Relaxed structures from a DFT study of interstitial Pd in Si3N4 (P31c)

They can include metastable forms and reference structures, such as a clean host or a free molecule. Learned potentials proposed many of the starting structures, and made any amorphous part.

A periodic cell (N48PdSi36, charge +1, atomic moments summing to 0.9 μB), relaxed in r2SCAN:
85
Lattice="3.8763 -6.7139 5.6197 -7.7525 0 5.6197 -3.8763 -6.7139 -5.6197" pbc="T T T"
N -3.887 -6.712 -3.983
N -2.666 -8.856 -2.607
N -6.328 -6.701 -2.596
N -2.63 -4.605 -2.598
N -1.712 -11.12 -1.277
N -5.037 -9.338 -1.291
N -8.781 -6.403 -1.288
N -1.023 -6.393 -1.278
N -5.562 -4.402 -1.28
N -1.164 -2.617 -1.28
Si -3.572 -8.416 -1.176
N -3.877 -6.718 -1.172
Si -5.506 -6.135 -1.178
Si -2.57 -5.589 -1.171
Si -1.391 -10.012 0.015
Si -6.178 -9.612 -0.018
Si -7.974 -7.258 -0.015
Si -0.225 -7.224 0.014
Si -5.226 -3.275 -0.004
Si -2.308 -2.891 -0.004
N -2.637 -8.829 0.208
N -6.332 -6.732 0.209
N -2.67 -4.579 0.212
N -1.15 -10.795 1.538
N -5.551 -9.029 1.519
N -8.793 -7.007 1.521
N -1.025 -7.039 1.537
N -5.038 -4.096 1.528
N -1.689 -2.317 1.526
Si 0.314 -11.729 1.64
Si -10.333 -7.833 1.62
Si -2.564 -7.841 1.639
Si -5.495 -7.282 1.619
N -3.872 -6.712 1.637
Si -3.565 -5.008 1.634
Si -1.638 -0.585 1.635
N -3.86 -11.204 2.482
N -7.753 -4.456 2.483
N -0.022 -4.489 2.482
Si -4.09 -12.889 2.799
Si -2.299 -10.537 2.816
Si -5.192 -10.166 2.798
Si -0.226 -6.174 2.816
Si -7.985 -6.129 2.797
Si 1.541 -3.851 2.798
Si -6.179 -3.812 2.799
Si -9.111 -3.438 2.816
Si -1.366 -3.447 2.798
N -6.512 -11.303 3.014
N -2.674 -8.852 3.022
N -6.342 -6.7 3.014
N 1.421 -6.691 3.021
N -2.641 -4.603 3.023
N -6.542 -2.13 3.025
Pd -7.74 -8.983 3.133
N -5.023 -9.352 4.344
N -1.032 -6.412 4.341
N -5.571 -4.404 4.33
Si -6.438 -12.313 4.445
N -3.881 -6.717 4.448
Si -5.505 -6.134 4.444
Si 2.241 -6.147 4.449
Si -2.562 -5.598 4.441
Si -7.445 -1.702 4.442
Si -3.555 -8.414 4.45
N -7.755 -8.954 5.287
N -0.002 -8.953 5.304
N -3.88 -2.24 5.322
Si -6.145 -9.627 5.635
Si -0.224 -7.268 5.616
Si -5.238 -3.277 5.602
N -6.548 -11.297 5.829
N -2.63 -8.831 5.833
N -6.329 -6.737 5.829
N 1.419 -6.737 5.833
N -2.668 -4.583 5.827
N -6.513 -2.117 5.828
N -1.032 -7.018 7.147
N -5.046 -4.111 7.14
N -5.585 -9.028 7.158
Si -3.562 -5.034 7.237
Si -2.556 -7.841 7.255
Si -5.51 -7.293 7.26
N -3.879 -6.725 7.257
N -3.878 -6.714 10.067

A periodic cell (N48PdSi36, charge -3, atomic moments summing to 0.5 μB), relaxed in r2SCAN:
85
Lattice="3.8763 -6.7139 5.6197 -7.7525 0 5.6197 -3.8763 -6.7139 -5.6197" pbc="T T T"
N -3.892 -6.752 -3.938
N -2.681 -8.865 -2.593
N -6.326 -6.735 -2.59
N -2.625 -4.627 -2.611
N -9.125 -6.916 -1.512
N -1.745 -11.125 -1.287
N -5.01 -9.351 -1.262
N -1.012 -6.416 -1.257
N -5.525 -4.407 -1.255
N -1.143 -2.637 -1.273
N -3.868 -6.73 -1.156
Si -2.557 -5.617 -1.177
Si -3.519 -8.436 -1.134
Si -5.552 -6.166 -1.135
Si -7.984 -7.066 -0.078
Si -1.144 -10.105 0.018
Si -6.187 -9.543 0.023
Si -0.182 -7.288 0.004
Si -5.222 -3.261 -0.001
Si -2.288 -2.9 -0.014
N -2.533 -8.858 0.204
N -2.665 -4.589 0.209
N -6.192 -6.883 0.261
N -0.995 -7.025 1.539
N -5.024 -4.094 1.535
N -1.699 -2.332 1.528
N -1.249 -10.813 1.642
N -5.524 -9.074 1.56
Si -10.307 -7.856 1.641
Si -2.507 -7.877 1.621
N -8.765 -7.098 1.577
Si -3.548 -5.03 1.641
Si -1.641 -0.598 1.64
Si 0.193 -11.746 1.701
Si -5.443 -7.361 1.697
N -3.817 -6.736 1.683
N -3.911 -11.227 2.52
N -0.005 -4.474 2.471
N -7.748 -4.522 2.559
Si -7.966 -6.215 2.818
Si -0.21 -6.156 2.806
Si -6.185 -3.85 2.815
Si 1.569 -3.827 2.811
Si -9.092 -3.446 2.805
Si -1.338 -3.43 2.818
Si -4.137 -12.939 2.938
Si -2.372 -10.545 2.868
Si -5.244 -10.173 2.876
N -6.556 -11.284 3.038
N -2.642 -8.841 3.039
N -6.297 -6.672 3.033
N 1.418 -6.686 3.031
N -2.621 -4.583 3.024
N -6.63 -2.199 2.957
N -5.095 -9.076 4.231
N -1.013 -6.382 4.343
N -5.536 -4.378 4.346
Si -3.564 -8.355 4.422
Si -7.404 -1.658 4.424
Si -6.351 -12.26 4.519
N -3.843 -6.654 4.473
Si -5.487 -6.116 4.467
Si 2.257 -6.134 4.453
Si -2.538 -5.546 4.468
N -7.659 -8.933 5.319
N 0.012 -8.95 5.306
N -3.865 -2.176 5.336
Pd -4.279 -11.393 5.423
Si -6.054 -9.769 5.629
Si -0.216 -7.253 5.627
Si -5.197 -3.224 5.619
N -7.157 -11.236 5.757
N -2.62 -8.798 5.809
N 1.424 -6.741 5.837
N -2.671 -4.54 5.841
N -6.534 -2.138 5.84
N -6.313 -6.685 5.857
N -1.015 -7.022 7.134
N -5.044 -4.084 7.145
N -5.595 -9.011 7.198
Si -2.545 -7.823 7.269
Si -5.504 -7.295 7.269
N -3.871 -6.704 7.262
Si -3.563 -4.993 7.271
N -3.901 -6.708 10.076

A periodic cell (N48PdSi36, charge -4), relaxed in r2SCAN:
85
Lattice="3.8763 -6.7139 5.6197 -7.7525 0 5.6197 -3.8763 -6.7139 -5.6197" pbc="T T T"
N -3.861 -6.69 -4.03
N -2.678 -8.865 -2.652
N -6.273 -6.672 -2.674
N -2.599 -4.552 -2.66
N -1.06 -6.484 -1.356
N -1.685 -11.169 -1.317
N -8.704 -6.352 -1.331
N -5.558 -4.399 -1.304
N -4.998 -9.386 -1.232
Si -3.55 -8.402 -1.223
N -3.844 -6.708 -1.217
Si -5.478 -6.15 -1.249
Si -2.528 -5.484 -1.196
N -1.367 -1.334 -0.351
Si -1.363 -10.039 -0.072
Si -7.97 -7.264 -0.065
Si -0.241 -7.3 -0.061
Si -6.174 -9.631 -0.011
Si -5.16 -3.286 -0.007
Si -2.204 -2.855 0.07
N -2.623 -8.836 0.17
N -6.307 -6.754 0.162
N -2.942 -4.591 0.199
Si -1.636 -0.64 1.388
N -1.117 -10.766 1.5
N -5.572 -9.034 1.505
N -8.763 -7.022 1.479
N -1.045 -7.029 1.478
N -5.072 -4.111 1.542
Si 0.352 -11.715 1.592
Si -2.569 -7.856 1.598
Si -10.32 -7.828 1.566
Si -5.522 -7.305 1.6
Si -3.635 -5.039 1.649
N -3.898 -6.758 1.65
N -1.935 -2.345 1.764
N -7.724 -4.479 2.351
N -3.849 -11.168 2.452
N -0.041 -4.494 2.52
Si -4.029 -12.875 2.73
Si -7.986 -6.133 2.742
Si -2.269 -10.55 2.776
Si -5.2 -10.16 2.756
Si -0.237 -6.192 2.791
Si 1.561 -3.864 2.813
Si -6.199 -3.794 2.793
Si -1.412 -3.468 2.862
Si -8.999 -3.298 2.866
N -6.482 -11.278 2.954
N -2.656 -8.858 2.992
N -6.345 -6.706 2.988
N 1.384 -6.724 2.986
N -2.67 -4.665 3.031
N -6.414 -2.125 3.026
N -5.031 -9.34 4.278
N -1.097 -6.469 4.287
N -5.571 -4.426 4.331
Si -7.693 -1.763 4.348
Si -6.399 -12.304 4.363
Si -3.548 -8.448 4.432
N -3.905 -6.754 4.432
Si -5.527 -6.166 4.424
Si -2.592 -5.639 4.437
Si 2.25 -6.383 4.521
Pd -8.057 -4.075 5.091
N -7.774 -8.977 5.212
N 0.014 -8.917 5.319
N -3.849 -2.252 5.274
Si -6.199 -9.625 5.538
Si -0.251 -7.213 5.626
Si -5.241 -3.241 5.587
N -6.446 -2.04 5.75
N -6.531 -11.3 5.759
N -2.62 -8.848 5.81
N -6.36 -6.749 5.801
N -2.688 -4.603 5.809
N 1.159 -6.319 5.97
N -5.599 -9.049 7.021
N -1.091 -6.978 7.136
N -5.056 -4.103 7.119
N -3.9 -6.738 7.183
Si -3.585 -5.039 7.243
Si -2.565 -7.86 7.262
Si -5.522 -7.355 7.252
N -3.782 -6.637 9.857

A periodic cell (N48PdSi36, charge -4, atomic moments summing to 1 μB), relaxed in r2SCAN:
85
Lattice="3.8763 -6.7139 5.6197 -7.7525 0 5.6197 -3.8763 -6.7139 -5.6197" pbc="T T T"
N -3.88 -6.728 -4.043
N -6.287 -6.698 -2.688
N -2.588 -4.722 -2.68
N -2.667 -8.874 -2.643
N -1.676 -11.166 -1.317
N -5.009 -9.407 -1.264
N -1.057 -6.481 -1.325
N -8.699 -6.346 -1.327
Si -5.504 -6.164 -1.26
N -5.557 -4.405 -1.31
Si -3.561 -8.446 -1.22
N -3.883 -6.764 -1.21
Si -2.584 -5.59 -1.209
N -1.349 -1.328 -0.395
Si -1.35 -10.041 -0.061
Si -7.977 -7.262 -0.053
Si -2.246 -2.833 -0.136
Si -6.169 -9.628 -0.018
Si -0.232 -7.307 -0.048
Si -5.194 -3.268 -0.014
N -2.888 -4.596 0.143
N -2.623 -8.849 0.175
N -6.318 -6.748 0.161
Si -1.647 -0.675 1.356
N -1.11 -10.782 1.507
N -5.556 -9.023 1.5
N -8.758 -7.018 1.497
N -1.039 -7.033 1.485
N -5.082 -4.112 1.518
Si 0.344 -11.763 1.582
Si -2.57 -7.851 1.598
Si -10.306 -7.823 1.593
Si -5.525 -7.289 1.596
N -3.895 -6.742 1.628
Si -3.621 -5.018 1.603
N -1.942 -2.38 1.663
N -7.758 -4.452 2.418
N -3.85 -11.162 2.458
N -0.035 -4.487 2.476
Si -4.034 -12.872 2.727
Si -2.269 -10.548 2.773
Si -5.198 -10.144 2.769
Si -0.237 -6.181 2.788
Si -8.002 -6.109 2.76
Si 1.57 -3.87 2.807
Si -6.214 -3.784 2.791
Si -1.425 -3.462 2.805
N -6.48 -11.264 2.953
N -2.664 -8.854 2.994
N -6.35 -6.693 2.986
N 1.392 -6.694 2.981
N -2.668 -4.662 2.996
N -6.412 -2.103 3.022
Si -9.123 -3.349 3.052
N -5.035 -9.338 4.309
N -1.096 -6.436 4.282
N -5.515 -4.416 4.305
Si -6.379 -12.276 4.367
Si -3.557 -8.437 4.433
N -3.901 -6.745 4.421
Si -5.52 -6.152 4.412
Si -2.598 -5.619 4.414
Si -7.588 -1.721 4.424
Si 2.262 -6.373 4.512
Pd -7.988 -4.077 5.229
N -7.753 -8.982 5.252
N -0.043 -8.884 5.316
N -3.841 -2.244 5.276
Si -6.172 -9.622 5.616
Si -0.267 -7.189 5.623
Si -5.223 -3.25 5.581
N -6.521 -11.3 5.776
N -2.65 -8.844 5.818
N -6.35 -6.749 5.794
N -2.689 -4.597 5.799
N -6.401 -2.019 5.771
N 1.164 -6.327 5.954
N -5.607 -9.04 7.13
N -1.108 -6.948 7.128
N -5.046 -4.101 7.116
Si -5.526 -7.334 7.247
N -3.903 -6.728 7.188
Si -3.574 -5.032 7.238
Si -2.572 -7.847 7.259
N -3.757 -6.62 9.871

A periodic cell (N48PdSi36, charge -3, atomic moments summing to 0.5 μB), relaxed in r2SCAN:
85
Lattice="3.8763 -6.7139 5.6197 -7.7525 0 5.6197 -3.8763 -6.7139 -5.6197" pbc="T T T"
N -3.867 -6.717 -4.04
N -6.278 -6.681 -2.677
N -2.622 -4.624 -2.672
N -2.669 -8.87 -2.635
N -1.681 -11.171 -1.315
N -1.047 -6.454 -1.339
N -8.703 -6.357 -1.325
N -5.555 -4.4 -1.303
N -5.002 -9.391 -1.243
Si -3.555 -8.422 -1.212
N -3.861 -6.729 -1.213
Si -5.491 -6.153 -1.25
Si -2.566 -5.538 -1.204
N -1.358 -1.353 -0.404
Si -1.361 -10.039 -0.064
Si -7.962 -7.264 -0.061
Si -6.169 -9.63 -0.012
Si -0.241 -7.3 -0.05
Si -5.186 -3.27 -0.016
Si -2.241 -2.831 0.037
N -2.62 -8.836 0.176
N -6.308 -6.751 0.166
N -2.872 -4.587 0.185
Si -1.641 -0.642 1.391
N -1.124 -10.781 1.501
N -5.562 -9.03 1.503
N -8.761 -7.045 1.484
N -1.041 -7.025 1.484
N -5.057 -4.085 1.535
Si 0.331 -11.743 1.575
Si -2.566 -7.85 1.602
Si -10.312 -7.838 1.594
Si -5.513 -7.302 1.598
N -3.892 -6.742 1.638
Si -3.617 -5.025 1.633
N -1.926 -2.351 1.727
N -7.722 -4.515 2.312
N -3.853 -11.169 2.459
N -0.038 -4.487 2.494
Si -4.033 -12.876 2.733
Si -7.978 -6.162 2.74
Si -2.274 -10.549 2.775
Si -5.198 -10.15 2.765
Si -0.238 -6.183 2.791
Si 1.565 -3.868 2.813
Si -6.214 -3.798 2.776
Si -1.412 -3.464 2.848
Si -9.043 -3.421 2.844
N -6.481 -11.27 2.958
N -2.661 -8.855 2.994
N -6.339 -6.716 2.991
N 1.39 -6.708 2.986
N -2.669 -4.655 3.024
N -6.515 -2.123 3.02
N -5.032 -9.335 4.297
N -1.093 -6.453 4.289
N -5.586 -4.419 4.321
Si -6.377 -12.276 4.371
Si -3.554 -8.438 4.43
N -3.903 -6.744 4.43
Si -5.524 -6.163 4.419
Si -2.592 -5.628 4.432
Si -7.588 -1.691 4.443
Si 2.253 -6.366 4.517
Pd -8.074 -4.001 5.023
N -7.765 -8.977 5.239
N -0.003 -8.911 5.3
N -3.845 -2.25 5.265
Si -6.186 -9.616 5.574
Si -0.261 -7.207 5.625
Si -5.218 -3.256 5.59
N -6.519 -11.294 5.776
N -2.634 -8.839 5.814
N -6.357 -6.751 5.798
N -2.691 -4.599 5.808
N -6.437 -2.067 5.782
N 1.166 -6.34 5.964
N -5.584 -9.041 7.083
N -1.095 -6.992 7.144
N -5.051 -4.103 7.12
Si -5.53 -7.327 7.243
N -3.907 -6.724 7.193
Si -3.579 -5.029 7.245
Si -2.584 -7.847 7.257
N -3.763 -6.618 9.889

A periodic cell (N96PdSi72, charge +2, atomic moments summing to 1.8 μB), relaxed in r2SCAN:
169
Lattice="0 13.4278 0 11.6288 6.7139 0 -3.8763 6.7139 -11.2395" pbc="T T T"
Si -2.292 10.534 -11.23
Si 6.392 16.86 -11.23
Si 7.529 19.604 -11.23
N -2.675 8.855 -11.023
N 1.251 11.315 -11.026
N -2.454 13.398 -11.023
N 5.297 13.401 -11.026
N 1.207 15.566 -11.03
N -2.628 18.028 -11.03
N 5.129 18.031 -11.023
N 1.421 20.117 -11.03
N 5.081 22.282 -11.026
N 2.714 9.334 -9.713
N -1.702 11.114 -9.705
N 2.85 13.124 -9.714
N -1.161 16.046 -9.718
N 6.599 16.058 -9.705
N 2.19 17.827 -9.719
N -1.028 19.839 -9.719
N 6.731 19.825 -9.705
N 6.065 24.539 -9.714
Si 1.321 12.308 -9.6
Si -1.625 12.849 -9.594
Si 6.122 12.844 -9.601
N 0.002 13.427 -9.601
N 7.751 13.427 -9.601
Si 0.312 15.129 -9.606
Si 8.063 15.125 -9.594
Si -2.559 19.021 -9.606
Si 5.191 19.024 -9.594
Si 2.247 19.561 -9.606
N 3.876 20.144 -9.601
Si 4.186 21.846 -9.6
N -0.002 8.954 -8.749
N 3.878 15.666 -8.749
N 7.752 22.378 -8.749
Si -0.222 7.269 -8.445
Si 1.571 9.608 -8.439
Si -1.351 9.987 -8.427
Si 3.659 13.978 -8.439
Si -2.308 16.316 -8.445
Si 5.447 16.318 -8.427
Si 2.529 16.7 -8.445
Si 7.532 20.693 -8.427
Si 6.399 23.412 -8.439
N -2.631 8.829 -8.216
N 1.208 11.293 -8.219
N -2.454 13.45 -8.216
N 5.299 13.45 -8.219
N 1.244 15.547 -8.22
N -2.663 18.005 -8.22
N 5.085 18.006 -8.216
N 1.419 20.16 -8.221
N 5.122 22.255 -8.219
N -1.032 7.025 -6.902
N 2.189 9.032 -6.907
N -1.16 10.81 -6.899
N 6.589 10.808 -6.907
N 2.85 13.731 -6.907
N -1.691 15.736 -6.902
N 6.065 15.742 -6.899
N 2.723 17.524 -6.902
N 6.724 20.446 -6.899
Si 2.255 7.303 -6.812
Si 0.314 11.724 -6.796
Si 8.053 11.73 -6.812
N 0 13.426 -6.788
N 7.751 13.429 -6.788
Si -1.629 13.999 -6.796
Si 6.119 14.008 -6.796
Si 1.321 14.538 -6.812
Si 9.061 14.554 -6.795
Si 4.197 18.446 -6.796
N 3.877 20.143 -6.788
Si 5.195 21.266 -6.796
N 0 17.904 -5.98
N 3.876 11.19 -5.93
N 7.753 17.904 -5.934
Si -0.203 6.165 -5.669
Si -1.361 16.884 -5.67
Si 1.564 17.236 -5.669
Si 2.526 10.154 -5.629
Si 5.449 10.538 -5.629
Si 3.654 12.878 -5.629
Si 6.4 16.871 -5.627
Si 9.324 17.249 -5.628
Si 7.535 19.592 -5.628
N 1.425 6.699 -5.418
N 5.089 8.85 -5.41
N 1.243 11.31 -5.409
N 8.992 11.313 -5.418
N 5.296 13.411 -5.41
N 1.213 15.559 -5.418
N 8.97 15.557 -5.4
N 5.111 18.023 -5.401
N 9.177 20.132 -5.401
N -1.103 2.703 -4.054
N -0.984 6.317 -4.054
N 2.715 9.324 -4.096
N 6.073 11.117 -4.096
N 2.841 13.129 -4.096
N 6.598 16.051 -4.092
N 2.087 17.836 -4.054
N 9.934 17.831 -4.093
N 6.726 19.83 -4.093
Si 2.254 6.184 -4.001
N 3.879 6.713 -3.979
Si 4.195 8.422 -3.99
Si 1.32 12.298 -3.99
Si 9.023 12.289 -4.002
Si 6.114 12.85 -3.99
N -0.002 13.426 -3.979
N 7.752 13.43 -3.979
Si 0.352 15.098 -4.001
Si 8.066 15.137 -3.982
Si 5.199 19.016 -3.983
Si 9.992 19.559 -3.982
N 7.733 8.944 -3.147
N 0.002 8.973 -3.147
N 3.892 15.654 -3.147
Pd -0.003 4.474 -2.962
Si -0.233 7.323 -2.792
Si 7.521 7.253 -2.813
Si 1.582 9.622 -2.821
Si 9.279 9.563 -2.792
Si 6.381 9.987 -2.822
Si 3.665 13.962 -2.822
Si 5.464 16.315 -2.813
Si 2.583 16.683 -2.792
Si 10.273 16.716 -2.813
N 1.395 6.705 -2.587
N 5.113 8.828 -2.596
N 1.212 11.3 -2.596
N 9.004 11.283 -2.587
N 5.304 13.443 -2.597
N 9.014 15.529 -2.604
N 1.231 15.584 -2.587
N 5.065 17.999 -2.604
N 9.178 20.185 -2.604
N 2.727 4.088 -1.274
N 6.721 7.017 -1.284
N 2.179 9.022 -1.292
N 9.928 9.023 -1.274
N 6.603 10.804 -1.293
N 2.847 13.745 -1.293
N 10.602 13.746 -1.274
N 6.068 15.74 -1.284
N 10.469 17.527 -1.284
Si 4.201 5.016 -1.165
N 3.872 6.713 -1.173
Si 2.249 7.295 -1.154
Si 9.996 7.282 -1.165
Si 5.192 7.837 -1.17
Si 0.315 11.728 -1.17
Si 8.064 11.729 -1.154
N 0.001 13.432 -1.173
N 7.756 13.425 -1.173
Si 6.123 14.006 -1.171
Si 1.316 14.547 -1.154
Si 9.061 14.558 -1.165
N 0 4.476 -0.368
N 3.876 11.19 -0.327
N 7.752 17.904 -0.324
Si 7.529 6.16 -0.004
Si 2.526 10.154 -0.01
Si 5.449 10.539 -0.01
Si 3.654 12.878 -0.01
Si 6.406 16.867 -0.004
Si 9.323 17.256 -0.004

A periodic cell (N96PdSi72), relaxed in r2SCAN:
169
Lattice="0 13.4278 0 11.6288 6.7139 0 -3.8763 6.7139 -11.2395" pbc="T T T"
Si -2.287 10.527 -11.23
Si 3.655 12.874 -11.238
Si 6.386 16.856 -11.23
Si 7.53 19.609 -11.23
Si 2.527 23.581 -11.238
Si 5.447 23.965 -11.238
N -2.675 8.845 -11.031
N 1.254 11.318 -11.018
N -2.448 13.4 -11.031
N 5.299 13.394 -11.018
N 1.21 15.561 -11.022
N -2.632 18.026 -11.022
N 5.123 18.032 -11.03
N 1.423 20.12 -11.022
N 5.076 22.28 -11.018
N 2.715 9.332 -9.705
N -1.688 11.111 -9.7
N 2.85 13.122 -9.705
N -1.16 16.045 -9.71
N 6.591 16.046 -9.7
N 2.189 17.826 -9.711
N -1.028 19.836 -9.711
N 6.726 19.836 -9.7
N 6.065 24.538 -9.705
Si 1.319 12.307 -9.595
Si -1.629 12.847 -9.599
Si 6.123 12.844 -9.595
N 0 13.426 -9.595
N 7.753 13.427 -9.595
Si 0.313 15.127 -9.601
Si 8.065 15.127 -9.599
Si -2.559 19.019 -9.601
Si 5.193 19.019 -9.599
Si 2.247 19.561 -9.601
N 3.877 20.14 -9.595
Si 4.187 21.843 -9.595
N 0 8.953 -8.743
N 3.878 15.664 -8.743
N 7.752 22.377 -8.743
Si -0.221 7.265 -8.436
Si 1.571 9.605 -8.43
Si -1.35 9.985 -8.425
Si 3.658 13.976 -8.43
Si -2.305 16.316 -8.436
Si 5.447 16.317 -8.424
Si 2.527 16.699 -8.436
Si 7.532 20.692 -8.425
Si 6.4 23.412 -8.43
N -2.631 8.827 -8.215
N 1.207 11.292 -8.212
N -2.453 13.448 -8.215
N 5.301 13.448 -8.212
N 1.247 15.541 -8.217
N -2.668 18.004 -8.217
N 5.085 18.005 -8.215
N 1.422 20.163 -8.218
N 5.122 22.252 -8.212
N -1.029 7.019 -6.906
N 2.188 9.027 -6.9
N -1.159 10.805 -6.895
N 6.593 10.807 -6.9
N 2.849 13.731 -6.9
N -1.689 15.739 -6.906
N 6.062 15.741 -6.894
N 2.718 17.521 -6.906
N 6.726 20.447 -6.895
Si 2.246 7.294 -6.796
Si 0.314 11.724 -6.786
Si 8.065 11.724 -6.795
N 0.002 13.427 -6.787
N 7.752 13.425 -6.787
Si -1.628 14.004 -6.79
Si 6.121 14.005 -6.786
Si 1.319 14.548 -6.795
Si 9.067 14.548 -6.79
Si 4.19 18.441 -6.79
N 3.875 20.142 -6.788
Si 5.193 21.263 -6.786
N 3.876 11.188 -5.938
N 0 17.902 -5.941
N 7.752 17.902 -5.934
Si -0.223 6.165 -5.631
Si 2.528 10.152 -5.621
Si 5.448 10.539 -5.622
Si 3.652 12.874 -5.621
Si -1.352 16.863 -5.631
Si 6.401 16.869 -5.619
Si 9.323 17.248 -5.62
Si 1.576 17.251 -5.631
Si 7.534 19.59 -5.62
N 1.421 6.691 -5.412
N 5.087 8.852 -5.405
N 1.248 11.308 -5.405
N 8.999 11.311 -5.411
N 5.294 13.405 -5.405
N 1.209 15.564 -5.412
N 8.954 15.562 -5.406
N 5.125 18.032 -5.406
N 9.179 20.113 -5.407
N -1.053 6.435 -4.11
N 2.72 9.333 -4.088
N 6.061 11.115 -4.089
N 2.848 13.117 -4.089
N -1.17 16.01 -4.11
N 6.588 16.052 -4.087
N 2.224 17.834 -4.11
N 9.938 17.819 -4.087
N 6.732 19.837 -4.087
Si 2.262 6.148 -3.994
N 3.89 6.72 -3.984
Si 4.197 8.421 -3.978
Si 1.319 12.294 -3.978
Si 9.048 12.311 -3.994
Si 6.112 12.85 -3.978
N 0 13.41 -3.984
N 7.739 13.434 -3.984
Si 0.318 15.106 -3.994
Si 8.059 15.133 -3.98
Si 5.201 19.022 -3.98
Si 9.998 19.552 -3.98
N -0.004 8.939 -3.118
N 7.765 8.953 -3.118
N 3.868 15.675 -3.118
Si -0.219 7.241 -2.804
Si 7.539 7.267 -2.811
Si 1.568 9.591 -2.812
Si 9.343 9.616 -2.803
Si 6.413 9.988 -2.812
Si 3.647 13.986 -2.812
Si 5.441 16.322 -2.81
Si 2.505 16.709 -2.803
Si 10.278 16.691 -2.81
Pd 0.004 4.47 -2.592
N 1.46 6.782 -2.612
N 5.131 8.828 -2.594
N 1.205 11.282 -2.594
N 8.901 11.299 -2.612
N 5.293 13.456 -2.594
N 1.269 15.482 -2.612
N 8.989 15.543 -2.593
N 5.092 18.012 -2.593
N 9.178 20.153 -2.594
N 2.742 4.081 -1.258
N 6.732 7.02 -1.277
N 2.192 9.033 -1.274
N 9.917 9.011 -1.258
N 6.586 10.808 -1.275
N 2.852 13.725 -1.274
N 10.6 13.759 -1.259
N 6.059 15.746 -1.277
N 10.467 17.514 -1.277
Si 4.204 5.014 -1.166
N 3.887 6.715 -1.163
Si 2.263 7.303 -1.167
Si 9.994 7.278 -1.166
Si 5.203 7.837 -1.17
Si 0.311 11.715 -1.17
Si 8.048 11.734 -1.167
N -0.004 13.416 -1.164
N 7.745 13.435 -1.164
Si 6.115 14.013 -1.17
Si 1.318 14.528 -1.167
Si 9.06 14.559 -1.166
N 0 4.474 -0.28
N 3.877 11.188 -0.307
N 7.753 17.902 -0.311
Si 2.525 10.157 0
Si 5.446 10.534 0
Si 3.659 12.874 0
